Relaxed structures: Pb4SSe3

In Pb4SSe3, one Pb atom in 16 (site 2 of 3) was replaced by Ga or Sb. All runs used one cell of 32 atoms, in which the atoms and the lattice relaxed.

Pb4SSe3 (Imm2), relaxed in r2SCAN (VASP):
{"group": "Imm2", "cell": {"a": 6.132, "b": 12.256, "c": 6.148}, "sites": [["Pb", "2a", 0, 0, 0.2494], ["Pb", "2b", 0, 0.5, 0.2351], ["Pb", "4d", 0, 0.2559, 0.7514], ["S", "2b", 0, 0.5, 0.7687], ["Se", "2a", 0, 0, 0.7582], ["Se", "4d", 0, 0.2498, 0.2571]]}

Pb4SSe3 (Imm2), relaxed in LDA (CP2K):
{"group": "Imm2", "cell": {"a": 5.958, "b": 11.915, "c": 5.96}, "sites": [["Pb", "2a", 0, 0, 0.2567], ["Pb", "2b", 0, 0.5, 0.2641], ["Pb", "4d", 0, 0.256, 0.7553], ["S", "2b", 0, 0.5, 0.7461], ["Se", "2a", 0, 0, 0.75], ["Se", "4d", 0, 0.25, 0.2504]]}

Ga substituting for Pb (site 2 of 3) in Pb4SSe3 (Imm2), 1 in 16, relaxed in PBEsol (our DFT code):
{"group": "Fmm2", "cell": {"a": 12.02, "b": 24.03, "c": 12.137}, "sites": [["Ga", "4a", 0, 0, 0.3432], ["Pb", "4a", 0, 0, 0.8728], ["Pb", "8b", 0.25, 0.25, 0.1217], ["Pb", "8c", 0, 0.1208, 0.6255], ["Pb", "8c", 0, 0.1225, 0.1267], ["Pb", "8c", 0, 0.2469, 0.3753], ["Pb", "8d", 0.2459, 0, 0.6255], ["Pb", "16e", 0.2492, 0.1272, 0.3759], ["S", "4a", 0, 0, 0.1421], ["S", "4a", 0, 0, 0.6449], ["S", "8b", 0.25, 0.25, 0.3801], ["Se", "8c", 0, 0.1151, 0.378], ["Se", "8c", 0, 0.1266, 0.8785], ["Se", "8c", 0, 0.2498, 0.63], ["Se", "8d", 0.2352, 0, 0.3769], ["Se", "16e", 0.25, 0.125, 0.6284]]}

Ga substituting for Pb (site 2 of 3) in Pb4SSe3 (Imm2), 1 in 16, relaxed in r2SCAN (VASP):
{"group": "Fmm2", "cell": {"a": 12.171, "b": 24.326, "c": 12.317}, "sites": [["Ga", "4a", 0, 0, 0.3418], ["Pb", "4a", 0, 0, 0.8713], ["Pb", "8b", 0.25, 0.25, 0.1172], ["Pb", "8c", 0, 0.1209, 0.6247], ["Pb", "8c", 0, 0.1227, 0.1265], ["Pb", "8c", 0, 0.2478, 0.3736], ["Pb", "8d", 0.2455, 0, 0.6251], ["Pb", "16e", 0.2488, 0.1269, 0.3751], ["S", "4a", 0, 0, 0.1455], ["S", "4a", 0, 0, 0.6479], ["S", "8b", 0.25, 0.25, 0.3841], ["Se", "8c", 0, 0.1153, 0.3783], ["Se", "8c", 0, 0.1266, 0.8789], ["Se", "8c", 0, 0.2499, 0.6313], ["Se", "8d", 0.236, 0, 0.3775], ["Se", "16e", 0.2499, 0.1248, 0.6287]]}

Ga substituting for Pb (site 2 of 3) in Pb4SSe3 (Imm2), 1 in 16, relaxed in LDA (CP2K):
{"group": "Fmm2", "cell": {"a": 11.834, "b": 23.668, "c": 11.948}, "sites": [["Ga", "4a", 0, 0, 0.3464], ["Pb", "4a", 0, 0, 0.8708], ["Pb", "8b", 0.25, 0.25, 0.1197], ["Pb", "8c", 0, 0.1211, 0.6248], ["Pb", "8c", 0, 0.1226, 0.1257], ["Pb", "8c", 0, 0.247, 0.374], ["Pb", "8d", 0.2468, 0, 0.624], ["Pb", "16e", 0.2494, 0.1272, 0.3751], ["S", "4a", 0, 0, 0.1426], ["S", "4a", 0, 0, 0.6429], ["S", "8b", 0.25, 0.25, 0.3814], ["Se", "8c", 0, 0.1158, 0.3794], ["Se", "8c", 0, 0.1265, 0.8797], ["Se", "8c", 0, 0.2498, 0.6312], ["Se", "8d", 0.2356, 0, 0.3781], ["Se", "16e", 0.25, 0.1249, 0.6294]]}

Sb substituting for Pb (site 2 of 3) in Pb4SSe3 (Imm2), 1 in 16, relaxed in PBEsol (our DFT code):
{"group": "Fmm2", "cell": {"a": 12.081, "b": 24.17, "c": 12.126}, "sites": [["Pb", "4a", 0, 0, 0.8656], ["Pb", "8b", 0.25, 0.25, 0.1249], ["Pb", "8c", 0, 0.1228, 0.626], ["Pb", "8c", 0, 0.124, 0.1261], ["Pb", "8c", 0, 0.2492, 0.3746], ["Pb", "8d", 0.2463, 0, 0.6267], ["Pb", "16e", 0.2498, 0.1289, 0.8768], ["S", "4a", 0, 0, 0.1518], ["S", "4a", 0, 0, 0.6343], ["S", "8b", 0.25, 0.25, 0.3782], ["Sb", "4a", 0, 0, 0.3631], ["Se", "8c", 0, 0.1207, 0.376], ["Se", "8c", 0, 0.1256, 0.8764], ["Se", "8c", 0, 0.2499, 0.1258], ["Se", "8d", 0.2425, 0, 0.3774], ["Se", "16e", 0.2499, 0.1249, 0.6277]]}

Sb substituting for Pb (site 2 of 3) in Pb4SSe3 (Imm2), 1 in 16, relaxed in r2SCAN (VASP):
{"group": "Fmm2", "cell": {"a": 12.238, "b": 24.474, "c": 12.306}, "sites": [["Pb", "4a", 0, 0, 0.8672], ["Pb", "8b", 0.25, 0.25, 0.1179], ["Pb", "8c", 0, 0.1229, 0.6263], ["Pb", "8c", 0, 0.1249, 0.1262], ["Pb", "8c", 0, 0.2494, 0.3738], ["Pb", "8d", 0.244, 0, 0.6261], ["Pb", "16e", 0.25, 0.1286, 0.8759], ["S", "4a", 0, 0, 0.1555], ["S", "4a", 0, 0, 0.6419], ["S", "8b", 0.25, 0.25, 0.383], ["Sb", "4a", 0, 0, 0.3593], ["Se", "8c", 0, 0.1209, 0.3757], ["Se", "8c", 0, 0.1259, 0.8763], ["Se", "8c", 0, 0.2498, 0.1259], ["Se", "8d", 0.2421, 0, 0.3775], ["Se", "16e", 0.2498, 0.1249, 0.6278]]}

Sb substituting for Pb (site 2 of 3) in Pb4SSe3 (Imm2), 1 in 16, relaxed in LDA (CP2K):
{"group": "Fmm2", "cell": {"a": 11.901, "b": 23.816, "c": 11.93}, "sites": [["Pb", "4a", 0, 0, 0.8667], ["Pb", "8b", 0.25, 0.25, 0.1236], ["Pb", "8c", 0, 0.1229, 0.6258], ["Pb", "8c", 0, 0.1239, 0.1256], ["Pb", "8c", 0, 0.2495, 0.3743], ["Pb", "8d", 0.2473, 0, 0.6262], ["Pb", "16e", 0.2497, 0.1289, 0.8764], ["S", "4a", 0, 0, 0.1477], ["S", "4a", 0, 0, 0.6333], ["S", "8b", 0.25, 0.25, 0.3789], ["Sb", "4a", 0, 0, 0.3656], ["Se", "8c", 0, 0.122, 0.3767], ["Se", "8c", 0, 0.1254, 0.877], ["Se", "8c", 0, 0.2499, 0.1264], ["Se", "8d", 0.2444, 0, 0.3781], ["Se", "16e", 0.2499, 0.125, 0.6281]]}
